Relaxed structures: SnPbSSe

Films of SnPbSSe with (11-20) faces were cut to different thicknesses. Each has the bulk's composition, and bare surfaces. The in-plane lattice was held at the bulk's, and all atoms relaxed.

SnPbSSe (P3m1), relaxed in PBEsol (GPAW):
{"group": "P3m1", "cell": {"a": 4.057, "c": 7.496}, "sites": [["Pb", "1c", "2/3", "1/3", 0.0095], ["S", "1a", 0, 0, 0.7966], ["Se", "1b", "1/3", "2/3", 0.3081], ["Sn", "1c", "2/3", "1/3", 0.5274]]}

The (11-20) surface of SnPbSSe (P3m1), 4.1 Å film, relaxed in PBEsol (GPAW):
8
Lattice="7.4978 0 0 0 7.0261 0 0 0 15.0356" pbc="T T F"
Pb 7.433 0.798 6.571
Sn 3.551 1.525 6.615
Se 5.169 3.745 6.677
S 1.53 5.643 6.785
S 1.53 2.13 8.25
Se 5.169 0.232 8.358
Sn 3.551 5.038 8.421
Pb 7.433 4.311 8.464

The (11-20) surface of SnPbSSe (P3m1), 6.1 Å film, relaxed in PBEsol (GPAW):
12
Lattice="7.4978 0 0 0 7.0261 0 0 0 17.0712" pbc="T T F"
Pb 0.414 0.739 6.577
Se 4.669 4.029 6.621
Sn 3.939 1.577 6.71
S 1.094 5.333 6.75
Se 5.811 0.388 8.536
S 2.035 1.984 8.536
Pb 6.903 3.876 8.536
Sn 3.073 5.527 8.536
S 1.094 5.333 10.321
Sn 3.939 1.577 10.361
Pb 0.414 0.739 10.495
Se 4.669 4.029 10.451

The (11-20) surface of SnPbSSe (P3m1), 8.1 Å film, relaxed in PBEsol (GPAW):
16
Lattice="7.4978 0 0 0 7.0261 0 0 0 19.1069" pbc="T T F"
Pb 7.461 0.941 6.504
Sn 3.53 1.422 6.582
Se 5.158 3.587 6.561
S 1.533 5.789 6.725
Se 5.259 0.101 8.27
S 1.571 2.227 8.283
Sn 3.504 4.852 8.338
Pb 7.349 4.502 8.396
Pb 7.349 0.989 10.711
Sn 3.504 1.339 10.769
Se 5.259 3.614 10.837
S 1.571 5.74 10.824
S 1.533 2.276 12.382
Se 5.158 0.074 12.546
Sn 3.53 4.935 12.525
Pb 7.461 4.454 12.603
